Relaxed structures: HfWCSi

In HfWCSi, every Si atom was replaced by Al, Ti, Ge or Sn. Each began in the structure of HfWCSi, and the atoms and the lattice relaxed within its symmetry.

HfWCAl (R3m), relaxed in PBEsol:
{"group": "R3m", "cell": {"a": 3.107, "c": 21.002}, "sites": [["Al", "3a", 0, 0, 0.744], ["C", "3a", 0, 0, 0.2547], ["Hf", "3a", 0, 0, 0.5264], ["W", "3a", 0, 0, 0.975]]}

HfWCGe (R3m), held on the lattice of HfWCSi, relaxed in PBEsol:
{"group": "R3m", "cell": {"a": 3.191, "c": 19.031}, "sites": [["C", "3a", 0, 0, 0.7446], ["Ge", "3a", 0, 0, 0.2561], ["Hf", "3a", 0, 0, 0.4767], ["W", "3a", 0, 0, 0.0226]]}
